Relaxed structures: LiGaS2

In LiGaS2, a fraction x of the S atoms was replaced by Se. Every composition used one cell of 8 atoms with 4 of these sites, and the atoms and the lattice relaxed.

LiGaS2 (I-42d), relaxed in WC (GPAW):
{"group": "I-42d", "cell": {"a": 5.595, "c": 10.269}, "sites": [["Ga", "4b", 0, 0, 0.5], ["Li", "4a", 0, 0, 0], ["S", "8d", 0.2313, 0.75, 0.625]]}

LiGaS2 (I-42d), relaxed in r2SCAN+D4 (our DFT code):
{"group": "I-42d", "cell": {"a": 5.544, "c": 10.247}, "sites": [["Ga", "4b", 0, 0, 0.5], ["Li", "4a", 0, 0, 0], ["S", "8d", 0.23, 0.75, 0.625]]}

Li2Ga2SeS3 (C2), relaxed in WC (GPAW):
{"group": "C2", "cell": {"a": 11.791, "b": 5.626, "c": 5.707, "beta": 118.25}, "sites": [["Ga", "4c", 0.1259, 0.6183, 0.8802], ["Li", "4c", 0.1333, 0.1351, 0.3704], ["S", "2a", 0, 0.3892, 0], ["S", "4c", 0.2496, 0.3695, 0.7732], ["Se", "2b", 0, 0.865, 0.5]]}

Li2Ga2SeS3 (C2), relaxed in rev-vdW-DF2 (CP2K):
{"group": "C2", "cell": {"a": 11.922, "b": 5.613, "c": 5.699, "beta": 117.84}, "sites": [["Ga", "4c", 0.1261, 0.6182, 0.8816], ["Li", "4c", 0.1328, 0.1345, 0.3702], ["S", "2a", 0, 0.3863, 0], ["S", "4c", 0.2495, 0.3699, 0.7707], ["Se", "2b", 0, 0.8684, 0.5]]}

LiGaSeS (I212121), relaxed in WC (GPAW):
{"group": "I2_12_12_1", "cell": {"a": 5.653, "b": 5.81, "c": 10.519}, "sites": [["Ga", "4c", 0, 0.25, 0.1231], ["Li", "4c", 0, 0.25, 0.6088], ["S", "4b", 0.25, 0.472, 0], ["Se", "4a", 0.2449, 0, 0.25]]}

LiGaSeS (I212121), relaxed in r2SCAN+D4 (our DFT code):
{"group": "I2_12_12_1", "cell": {"a": 5.623, "b": 5.754, "c": 10.511}, "sites": [["Ga", "4c", 0, 0.25, 0.122], ["Li", "4c", 0, 0.25, 0.6106], ["S", "4b", 0.25, 0.4716, 0], ["Se", "4a", 0.2424, 0, 0.25]]}

LiGaSeS (I212121), relaxed in rev-vdW-DF2 (CP2K):
{"group": "I2_12_12_1", "cell": {"a": 5.65, "b": 5.802, "c": 10.705}, "sites": [["Ga", "4c", 0, 0.25, 0.122], ["Li", "4c", 0, 0.25, 0.6104], ["S", "4b", 0.25, 0.4751, 0], ["Se", "4a", 0.2479, 0, 0.25]]}

Li2Ga2Se3S (C2), relaxed in WC (GPAW):
{"group": "C2", "cell": {"a": 12.051, "b": 5.848, "c": 5.768, "beta": 117.89}, "sites": [["Ga", "4c", 0.124, 0.3817, 0.3786], ["Li", "4c", 0.117, 0.865, 0.8544], ["S", "2b", 0, 0.6009, 0.5], ["Se", "2a", 0, 0.1458, 0], ["Se", "4c", 0.2499, 0.6299, 0.2608]]}

Li2Ga2Se3S (C2), relaxed in rev-vdW-DF2 (CP2K):
{"group": "C2", "cell": {"a": 12.241, "b": 5.842, "c": 5.76, "beta": 117.39}, "sites": [["Ga", "4c", 0.1239, 0.3819, 0.3797], ["Li", "4c", 0.1174, 0.8657, 0.8545], ["S", "2b", 0, 0.604, 0.5], ["Se", "2a", 0, 0.1418, 0], ["Se", "4c", 0.2496, 0.6295, 0.2564]]}

LiGaSe2 (I-42d), relaxed in rev-vdW-DF2 (CP2K):
{"group": "I-42d", "cell": {"a": 5.872, "c": 11.04}, "sites": [["Ga", "4b", 0, 0, 0.5], ["Li", "4a", 0, 0, 0], ["Se", "8d", 0.2382, 0.75, 0.625]]}
